Relaxed structures: C2H6N4Se2

Hydrostatic pressure was applied to C2H6N4Se2. The atoms and the lattice relaxed at each pressure.

C2H6N4Se2 (P21/c), relaxed in HSE06+D3 (VASP):
{"group": "P2_1/c", "cell": {"a": 6.31, "b": 4.755, "c": 11.989, "beta": 116.84}, "sites": [["C", "4e", 0.1068, 0.5786, 0.0062], ["H", "4e", 0.2947, 0.1011, 0.6766], ["H", "4e", 0.3574, 0.0441, 0.3306], ["H", "4e", 0.4908, 0.6921, 0.576], ["N", "4e", 0.2976, 0.5363, 0.1111], ["N", "4e", 0.4944, 0.1825, 0.3517], ["Se", "4e", 0.1031, 0.6829, 0.3843]]}

C2H6N4Se2 (P21/c), relaxed in rVV10 (our DFT code):
{"group": "P2_1/c", "cell": {"a": 6.354, "b": 4.688, "c": 11.973, "beta": 116.78}, "sites": [["C", "4e", 0.1062, 0.5786, 0.0059], ["H", "4e", 0.3018, 0.1055, 0.6793], ["H", "4e", 0.3537, 0.0433, 0.3311], ["H", "4e", 0.4935, 0.6869, 0.5744], ["N", "4e", 0.3001, 0.5342, 0.1115], ["N", "4e", 0.4907, 0.1861, 0.3517], ["Se", "4e", 0.1023, 0.6735, 0.3814]]}

C2H6N4Se2 (P21/c), relaxed in BEEF-vdW (VASP):
{"group": "P2_1/c", "cell": {"a": 6.387, "b": 5.046, "c": 12.561, "beta": 115.55}, "sites": [["C", "4e", 0.1034, 0.5781, 0.0053], ["H", "4e", 0.2797, 0.0742, 0.6699], ["H", "4e", 0.3715, 0.0733, 0.3293], ["H", "4e", 0.481, 0.6925, 0.574], ["N", "4e", 0.2884, 0.5492, 0.1074], ["N", "4e", 0.4898, 0.6989, 0.1445], ["Se", "4e", 0.1035, 0.7009, 0.3865]]}

C2H6N4Se2 (P21/c), relaxed in r2SCAN+D3(BJ)-ATM (our DFT code):
{"group": "P2_1/c", "cell": {"a": 6.219, "b": 4.775, "c": 11.925, "beta": 115.77}, "sites": [["C", "4e", 0.1066, 0.5801, 0.0059], ["H", "4e", 0.2938, 0.0962, 0.6765], ["H", "4e", 0.3537, 0.0556, 0.327], ["H", "4e", 0.4948, 0.689, 0.5748], ["N", "4e", 0.2977, 0.5406, 0.1109], ["N", "4e", 0.4942, 0.1916, 0.3516], ["Se", "4e", 0.105, 0.6799, 0.3839]]}

C2H6N4Se2 (P21/c), relaxed in rev-vdW-DF2 (CP2K):
{"group": "P2_1/c", "cell": {"a": 6.422, "b": 4.634, "c": 12.056, "beta": 117.27}, "sites": [["C", "4e", 0.1061, 0.5776, 0.0059], ["H", "4e", 0.3014, 0.1108, 0.6793], ["H", "4e", 0.3579, 0.0351, 0.3365], ["H", "4e", 0.4874, 0.6868, 0.5731], ["N", "4e", 0.2999, 0.5303, 0.1114], ["N", "4e", 0.4915, 0.1824, 0.3524], ["Se", "4e", 0.1013, 0.6731, 0.3817]]}

C2H6N4Se2 (P21/c), at 1.5 GPa, relaxed in HSE06+D3 (VASP):
{"group": "P2_1/c", "cell": {"a": 6.259, "b": 4.548, "c": 11.651, "beta": 116.74}, "sites": [["C", "4e", 0.1078, 0.5802, 0.006], ["H", "4e", 0.3016, 0.1156, 0.6798], ["H", "4e", 0.3522, 0.0306, 0.3323], ["H", "4e", 0.4966, 0.6886, 0.5746], ["N", "4e", 0.3013, 0.5295, 0.1119], ["N", "4e", 0.488, 0.1779, 0.3516], ["Se", "4e", 0.1024, 0.6661, 0.3815]]}

C2H6N4Se2 (P21/c), at 1.5 GPa, relaxed in rVV10 (our DFT code):
{"group": "P2_1/c", "cell": {"a": 6.339, "b": 4.501, "c": 11.747, "beta": 116.89}, "sites": [["C", "4e", 0.1069, 0.5794, 0.0057], ["H", "4e", 0.3061, 0.1183, 0.6816], ["H", "4e", 0.3512, 0.0287, 0.3325], ["H", "4e", 0.4976, 0.6865, 0.5731], ["N", "4e", 0.3025, 0.5271, 0.1119], ["N", "4e", 0.4864, 0.1804, 0.3518], ["Se", "4e", 0.1017, 0.6597, 0.3796]]}

C2H6N4Se2 (P21/c), at 1.5 GPa, relaxed in r2SCAN+D3(BJ) (our DFT code):
{"group": "P2_1/c", "cell": {"a": 6.238, "b": 4.516, "c": 11.642, "beta": 116.21}, "sites": [["C", "4e", 0.1074, 0.5804, 0.0056], ["H", "4e", 0.3007, 0.1154, 0.6797], ["H", "4e", 0.3518, 0.0335, 0.3324], ["H", "4e", 0.497, 0.6861, 0.5736], ["N", "4e", 0.3012, 0.5294, 0.1115], ["N", "4e", 0.4882, 0.1818, 0.3519], ["Se", "4e", 0.1035, 0.6623, 0.3813]]}

C2H6N4Se2 (P21/c), at 1.5 GPa, relaxed in BEEF-vdW (VASP):
{"group": "P2_1/c", "cell": {"a": 6.404, "b": 4.659, "c": 12.044, "beta": 116.25}, "sites": [["C", "4e", 0.1048, 0.5786, 0.0049], ["H", "4e", 0.2922, 0.1048, 0.6743], ["H", "4e", 0.3652, 0.0413, 0.3354], ["H", "4e", 0.4869, 0.6886, 0.5734], ["N", "4e", 0.2953, 0.5325, 0.1087], ["N", "4e", 0.4985, 0.1838, 0.3545], ["Se", "4e", 0.1009, 0.6752, 0.3821]]}

C2H6N4Se2 (P21/c), at 1.5 GPa, relaxed in r2SCAN+D3(BJ)-ATM (our DFT code):
{"group": "P2_1/c", "cell": {"a": 6.22, "b": 4.557, "c": 11.621, "beta": 115.93}, "sites": [["C", "4e", 0.1075, 0.5803, 0.0056], ["H", "4e", 0.2997, 0.1158, 0.6789], ["H", "4e", 0.3516, 0.0343, 0.3325], ["H", "4e", 0.4973, 0.6867, 0.5742], ["N", "4e", 0.301, 0.5293, 0.1113], ["N", "4e", 0.4885, 0.1809, 0.3517], ["Se", "4e", 0.1042, 0.6635, 0.3817]]}

C2H6N4Se2 (P21/c), at 3 GPa, relaxed in HSE06+D3 (VASP) (doubtful: two programs disagree under rVV10):
{"group": "P2_1/c", "cell": {"a": 6.275, "b": 4.364, "c": 11.526, "beta": 117.22}, "sites": [["C", "4e", 0.1082, 0.5802, 0.0057], ["H", "4e", 0.3056, 0.1267, 0.6821], ["H", "4e", 0.3515, 0.0169, 0.335], ["H", "4e", 0.4983, 0.6857, 0.574], ["N", "4e", 0.3032, 0.5231, 0.1123], ["N", "4e", 0.4847, 0.173, 0.3517], ["Se", "4e", 0.1011, 0.655, 0.3798]]}

C2H6N4Se2 (P21/c), at 3 GPa, relaxed in rVV10 (our DFT code) (doubtful: two programs disagree under rVV10):
{"group": "P2_1/c", "cell": {"a": 6.356, "b": 4.344, "c": 11.631, "beta": 117.25}, "sites": [["C", "4e", 0.1072, 0.5797, 0.0056], ["H", "4e", 0.309, 0.1295, 0.6834], ["H", "4e", 0.3512, 0.0141, 0.335], ["H", "4e", 0.499, 0.6861, 0.5723], ["N", "4e", 0.3037, 0.5202, 0.1121], ["N", "4e", 0.4838, 0.174, 0.3522], ["Se", "4e", 0.1008, 0.6494, 0.3783]]}

C2H6N4Se2 (P21/c), at 3 GPa, relaxed in r2SCAN+D3(BJ) (our DFT code) (doubtful: two programs disagree under rVV10):
{"group": "P2_1/c", "cell": {"a": 6.254, "b": 4.353, "c": 11.509, "beta": 116.64}, "sites": [["C", "4e", 0.1078, 0.5807, 0.0055], ["H", "4e", 0.3046, 0.1265, 0.6819], ["H", "4e", 0.3511, 0.0195, 0.335], ["H", "4e", 0.4984, 0.6848, 0.5728], ["N", "4e", 0.303, 0.5228, 0.1119], ["N", "4e", 0.485, 0.1761, 0.3521], ["Se", "4e", 0.1025, 0.6518, 0.3798]]}

C2H6N4Se2 (P21/c), at 3 GPa, relaxed in BEEF-vdW (VASP):
{"group": "P2_1/c", "cell": {"a": 6.45, "b": 4.398, "c": 11.901, "beta": 117.27}, "sites": [["C", "4e", 0.1055, 0.5789, 0.0048], ["H", "4e", 0.2988, 0.1218, 0.6772], ["H", "4e", 0.3635, 0.0197, 0.3383], ["H", "4e", 0.4899, 0.6874, 0.5729], ["N", "4e", 0.2985, 0.5227, 0.1096], ["N", "4e", 0.4927, 0.1749, 0.3542], ["Se", "4e", 0.0991, 0.6601, 0.3801]]}

C2H6N4Se2 (P21/c), at 3 GPa, relaxed in r2SCAN+D3(BJ)-ATM (our DFT code):
{"group": "P2_1/c", "cell": {"a": 6.26, "b": 4.366, "c": 11.518, "beta": 116.62}, "sites": [["C", "4e", 0.1079, 0.5803, 0.0055], ["H", "4e", 0.304, 0.1277, 0.6814], ["H", "4e", 0.3518, 0.0183, 0.3355], ["H", "4e", 0.4983, 0.6851, 0.5735], ["N", "4e", 0.3027, 0.522, 0.1118], ["N", "4e", 0.4851, 0.1746, 0.3518], ["Se", "4e", 0.1028, 0.6523, 0.3802]]}

C2H6N4Se2 (P21/c), at 4.5 GPa, relaxed in HSE06+D3 (VASP):
{"group": "P2_1/c", "cell": {"a": 6.367, "b": 4.128, "c": 11.65, "beta": 118.58}, "sites": [["C", "4e", 0.1083, 0.5807, 0.006], ["H", "4e", 0.3087, 0.1335, 0.6848], ["H", "4e", 0.3546, 0.0025, 0.3392], ["H", "4e", 0.496, 0.6773, 0.5743], ["N", "4e", 0.3042, 0.5186, 0.1132], ["N", "4e", 0.4828, 0.1707, 0.3519], ["Se", "4e", 0.099, 0.6474, 0.3787]]}

C2H6N4Se2 (P21/c), at 4.5 GPa, relaxed in rVV10 (our DFT code):
{"group": "P2_1/c", "cell": {"a": 6.487, "b": 4.084, "c": 11.819, "beta": 119.03}, "sites": [["C", "4e", 0.1074, 0.579, 0.006], ["H", "4e", 0.3114, 0.1405, 0.6858], ["H", "4e", 0.3566, 0.5094, 0.8413], ["H", "4e", 0.4963, 0.6793, 0.574], ["N", "4e", 0.3045, 0.5126, 0.1132], ["N", "4e", 0.4812, 0.1658, 0.3518], ["Se", "4e", 0.099, 0.6418, 0.378]]}

C2H6N4Se2 (P21/c), at 4.5 GPa, relaxed in r2SCAN+D3(BJ) (our DFT code):
{"group": "P2_1/c", "cell": {"a": 6.326, "b": 4.154, "c": 11.575, "beta": 117.8}, "sites": [["C", "4e", 0.108, 0.5807, 0.0056], ["H", "4e", 0.308, 0.1345, 0.6843], ["H", "4e", 0.3528, 0.0051, 0.3379], ["H", "4e", 0.4974, 0.6804, 0.5727], ["N", "4e", 0.3042, 0.5176, 0.1127], ["N", "4e", 0.4827, 0.1724, 0.3521], ["Se", "4e", 0.1007, 0.6441, 0.379]]}

C2H6N4Se2 (P21/c), at 4.5 GPa, relaxed in BEEF-vdW (VASP):
{"group": "P2_1/c", "cell": {"a": 6.519, "b": 4.152, "c": 11.975, "beta": 118.57}, "sites": [["C", "4e", 0.1059, 0.5791, 0.0049], ["H", "4e", 0.3028, 0.1287, 0.6802], ["H", "4e", 0.3647, 0.0062, 0.3425], ["H", "4e", 0.4885, 0.6772, 0.5733], ["N", "4e", 0.3004, 0.5182, 0.1106], ["N", "4e", 0.4895, 0.1733, 0.3541], ["Se", "4e", 0.0972, 0.652, 0.3785]]}

C2H6N4Se2 (P21/c), at 4.5 GPa, relaxed in r2SCAN+D3(BJ)-ATM (our DFT code):
{"group": "P2_1/c", "cell": {"a": 6.319, "b": 4.175, "c": 11.581, "beta": 117.7}, "sites": [["C", "4e", 0.108, 0.5808, 0.0057], ["H", "4e", 0.3079, 0.1335, 0.684], ["H", "4e", 0.3526, 0.0082, 0.3383], ["H", "4e", 0.4966, 0.6787, 0.5731], ["N", "4e", 0.3042, 0.5183, 0.1126], ["N", "4e", 0.4831, 0.1735, 0.3521], ["Se", "4e", 0.101, 0.6454, 0.3792]]}

C2H6N4Se2 (P21/c), at 4.5 GPa, relaxed in rev-vdW-DF2 (CP2K) (doubtful: it relaxed to a cell whose proportions differ from the given one's by over 8%):
{"group": "P2_1/c", "cell": {"a": 6.578, "b": 3.944, "c": 11.991, "beta": 120.17}, "sites": [["C", "4e", 0.1074, 0.578, 0.0061], ["H", "4e", 0.3157, 0.1404, 0.6895], ["H", "4e", 0.3616, 0.5121, 0.8481], ["H", "4e", 0.4865, 0.6665, 0.5725], ["N", "4e", 0.3057, 0.5114, 0.1144], ["N", "4e", 0.4816, 0.1695, 0.3526], ["Se", "4e", 0.0967, 0.6414, 0.3771]]}
